Computed properties of MgSnN2 (I-42d)

This crystal was built from MgSiN2 (I-42d) by replacing Si by Sn.

How was it computed?
We optimised the atoms and lattice with plane-wave PBE in VASP, keeping the symmetry. We then ran the hybrid HSE06@PBE (GPAW) on the result. For comparison we relaxed it with the machine-learned potential MACE-MPA-0 and r2SCAN (VASP).

Computing times, on virtual CPUs of a shared server
Method | k-points | One run
PBE (VASP) | 7×7×7 | not given
r2SCAN (VASP) | 7×7×7 | not given
HSE06@PBE (GPAW) | 4×4×4 | 5.1 min on 4 CPUs
MACE-MPA-0 | n/a | under 1 s on 1 CPU
One run is the wall time to compute the 8-atom cell from scratch, at fixed geometry with those k-points, plus any analysis of its bands, orbitals and charges, which differs between methods.

Where are the atoms?
The crystal is tetragonal (I-42d). Its primitive cell in POSCAR format:
MgSnN2
1.0
-2.437 2.437 4.8242
2.437 -2.437 4.8242
2.437 2.437 -4.8242
N Mg Sn
4 2 2
Direct
0.6224 0.625 0.4974
0.375 0.8724 0.9974
0.1276 0.125 0.5026
0.875 0.3776 0.0026
0 0 0
0.75 0.25 0.5
0.25 0.75 0.5
0.5 0.5 0

Mg has 4 N at 2.11 Å; Sn has 4 N at 2.10 Å.

What is known of its stability?
At 0 K, PBE finds no imaginary vibration at the zone centre.

What does the calculation predict?
Band gap (eV): PBE gives 0.98, HSE06@PBE gives 1.97, r2SCAN gives 1.51
Formation energy (eV/atom): PBE gives −0.344, MACE-MPA-0 gives −0.391, r2SCAN gives −0.524
Volume per atom (Å³): PBE gives 14.33, MACE-MPA-0 gives 14.41, r2SCAN gives 13.94
Bulk modulus (GPa): PBE gives 121, MACE-MPA-0 gives 141
Harmonic-mean electron mass (m_e): PBE gives 0.129
Harmonic-mean hole mass (m_e): PBE gives 0.34
Shear modulus (GPa): PBE gives 60, MACE-MPA-0 gives 57
Debye temperature from elasticity (K): PBE gives 475, MACE-MPA-0 gives 467

In PBE the gap is direct; the valence edge is mainly N p.